Relaxed structures: HfZr6N7

The amount of O in HfZr6N7 was varied, by putting it in place of one N atom (site 2 of 4) in cells of 28 and 14 atoms. In each cell the atoms and the lattice relaxed.

HfZr6N7 (I4/mmm), relaxed in r2SCAN+SOC:
{"group": "I4/mmm", "cell": {"a": 3.237, "c": 32.025}, "sites": [["Hf", "2b", 0, 0, 0.5], ["N", "2a", 0, 0, 0], ["N", "4e", 0, 0, 0.1429], ["N", "4e", 0, 0, 0.2858], ["N", "4e", 0, 0, 0.4298], ["Zr", "4e", 0, 0, 0.0717], ["Zr", "4e", 0, 0, 0.2141], ["Zr", "4e", 0, 0, 0.3575]]}

O substituting for N (site 2 of 4) in HfZr6N7 (I4/mmm), 7.14% O, relaxed in r2SCAN:
28
Lattice="-3.233 3.233 0 -3.2329 -3.2329 0 1.6165 1.6165 16.0532" pbc="T T T"
Hf -1.616 -1.616 0.002
N -3.233 0 0.006
Hf -1.617 1.617 0.002
N -1.616 -1.616 2.242
N -1.617 1.617 2.235
Zr -3.233 0 2.332
Zr 0 0 2.252
Zr -1.616 -1.616 4.561
N -3.233 0 4.596
O 0 0 4.61
Zr -1.617 1.617 4.556
N -1.616 -1.616 6.866
Zr -3.233 0 6.851
N -1.617 1.617 6.87
Zr 0 0 6.955
Zr -1.616 -1.616 9.168
N -3.233 0 9.177
N 0 0 9.201
Zr -1.617 1.617 9.174
N -1.617 1.617 11.448
N -1.616 -1.616 11.458
Zr -3.233 0 11.501
Zr 0 0 11.483
Zr -1.616 -1.616 13.747
Zr -1.617 1.617 13.735
N -3.233 0 13.816
N 0 0 13.804
N -1.616 -1.616 16.045

O substituting for N (site 2 of 4) in HfZr6N7 (I4/mmm), 7.14% O, relaxed in PBEsol:
28
Lattice="-3.2108 3.2108 0 -3.2107 -3.2107 0 1.6054 1.6054 15.9271" pbc="T T T"
Hf -1.605 -1.605 0.001
N -3.211 0 0.004
Hf -1.605 1.605 0.001
N -1.605 -1.605 2.24
Zr 0 0 2.229
N -1.605 1.605 2.235
Zr -3.211 0 2.3
Zr -1.605 -1.605 4.536
Zr -1.605 1.605 4.535
N -3.211 0 4.553
O 0 0 4.559
N -1.605 -1.605 6.82
Zr -3.211 0 6.805
N -1.605 1.605 6.824
Zr 0 0 6.887
Zr -1.605 -1.605 9.101
N -3.211 0 9.102
N 0 0 9.117
Zr -1.605 1.605 9.104
N -1.605 -1.605 11.375
Zr -3.211 0 11.399
Zr 0 0 11.387
N -1.605 1.605 11.366
Zr -1.605 -1.605 13.644
Zr -1.605 1.605 13.635
N -3.211 0 13.692
N 0 0 13.682
N -1.605 -1.605 15.92

O substituting for N (site 2 of 4) in HfZr6N7 (I4/mmm), 7.14% O, relaxed in r2SCAN+SOC:
28
Lattice="-3.233 3.233 0 -3.2328 -3.2328 0 1.6164 1.6164 16.0507" pbc="T T T"
Hf -1.616 -1.616 0.003
N -3.233 0 0.006
Hf -1.616 1.616 0.002
N -1.616 -1.616 2.24
N -1.616 1.616 2.233
Zr -3.233 0 2.33
Zr 0 0 2.251
Zr -1.616 -1.616 4.559
N -3.233 0 4.596
O 0 0 4.61
Zr -1.616 1.616 4.554
N -1.616 -1.616 6.864
Zr -3.233 0 6.851
N -1.616 1.616 6.868
Zr 0 0 6.955
Zr -1.616 -1.616 9.167
N -3.233 0 9.176
N 0 0 9.2
Zr -1.616 1.616 9.172
N -1.616 1.616 11.447
N -1.616 -1.616 11.456
Zr -3.233 0 11.499
Zr 0 0 11.482
Zr -1.616 -1.616 13.746
Zr -1.616 1.616 13.734
N -3.233 0 13.815
N 0 0 13.803
N -1.616 -1.616 16.043

O substituting for N (site 2 of 4) in HfZr6N7 (I4/mmm), 7.14% O, relaxed in HSE06:
28
Lattice="-3.2178 3.2178 0 -3.2173 -3.2173 0 1.6086 1.6086 15.9817" pbc="T T T"
Hf -1.609 -1.609 0.007
N -3.218 0 0.007
Hf -1.609 1.609 0.003
N -1.609 -1.609 2.247
Zr 0 0 2.238
N -1.609 1.609 2.237
Zr -3.218 0 2.328
Zr -1.609 -1.609 4.548
Zr -1.609 1.609 4.544
N -3.218 0 4.574
O 0 0 4.584
N -1.609 -1.609 6.837
Zr -3.218 0 6.814
N -1.609 1.609 6.846
Zr 0 0 6.924
Zr -1.609 -1.609 9.124
N -3.218 0 9.131
Zr -1.609 1.609 9.132
N 0 0 9.159
N -1.609 -1.609 11.407
Zr -3.218 0 11.448
Zr 0 0 11.424
N -1.609 1.609 11.394
Zr -1.609 -1.609 13.687
N -3.218 0 13.748
N 0 0 13.733
Zr -1.609 1.609 13.667
N -1.609 -1.609 15.969

O substituting for N (site 2 of 4) in HfZr6N7 (I4/mmm), 14.3% O, relaxed in r2SCAN:
14
Lattice="0 -3.2302 0 -3.2302 0 0 1.6151 -1.6151 -16.075" pbc="T T T"
N -1.615 -1.615 -16.064
N 0 -3.23 -13.88
Zr -1.615 -1.615 -13.771
Zr 0 -3.23 -11.558
O -1.615 -1.615 -11.414
N 0 -3.23 -9.239
Zr -1.615 -1.615 -9.1
Zr 0 -3.23 -6.905
N -1.615 -1.615 -6.848
N 0 -3.23 -4.606
Zr -1.615 -1.615 -4.568
Zr 0 -3.23 -2.313
N -1.615 -1.615 -2.253
Hf -1.615 -1.615 -0.007

O substituting for N (site 2 of 4) in HfZr6N7 (I4/mmm), 14.3% O, relaxed in PBEsol:
14
Lattice="0 -3.211 0 -3.211 0 0 1.6055 -1.6055 -15.9141" pbc="T T T"
Hf 0 -3.211 -15.909
N 1.605 -1.605 -15.912
N 0 -3.211 -13.693
Zr -1.605 -1.605 -13.66
Zr 0 -3.211 -11.403
O -1.605 -1.605 -11.342
N 0 -3.211 -9.115
Zr -1.605 -1.605 -9.038
Zr 0 -3.211 -6.828
N -1.605 -1.605 -6.803
N 0 -3.211 -4.553
Zr -1.605 -1.605 -4.533
Zr 0 -3.211 -2.285
N -1.605 -1.605 -2.239

O substituting for N (site 2 of 4) in HfZr6N7 (I4/mmm), 14.3% O, relaxed in r2SCAN+SOC:
14
Lattice="0 -3.23 0 -3.23 0 0 1.615 -1.615 -16.0736" pbc="T T T"
N -1.615 -1.615 -16.062
N 0 -3.23 -13.881
Zr -1.615 -1.615 -13.77
Zr 0 -3.23 -11.56
O -1.615 -1.615 -11.412
N 0 -3.23 -9.239
Zr -1.615 -1.615 -9.098
Zr 0 -3.23 -6.904
N -1.615 -1.615 -6.846
N 0 -3.23 -4.605
Zr -1.615 -1.615 -4.566
Zr 0 -3.23 -2.312
N -1.615 -1.615 -2.252
Hf -1.615 -1.615 -0.008

O substituting for N (site 2 of 4) in HfZr6N7 (I4/mmm), 14.3% O, relaxed in HSE06:
14
Lattice="0 -3.2162 0 -3.2162 0 0 1.6081 -1.6081 -15.9828" pbc="T T T"
Hf 0 -3.216 -15.98
N -1.608 -1.608 -15.976
N 0 -3.216 -13.777
Zr -1.608 -1.608 -13.696
Zr 0 -3.216 -11.479
O -1.608 -1.608 -11.361
N 0 -3.216 -9.175
Zr -1.608 -1.608 -9.059
Zr 0 -3.216 -6.866
N -1.608 -1.608 -6.817
N 0 -3.216 -4.581
Zr -1.608 -1.608 -4.547
Zr 0 -3.216 -2.303
N -1.608 -1.608 -2.245
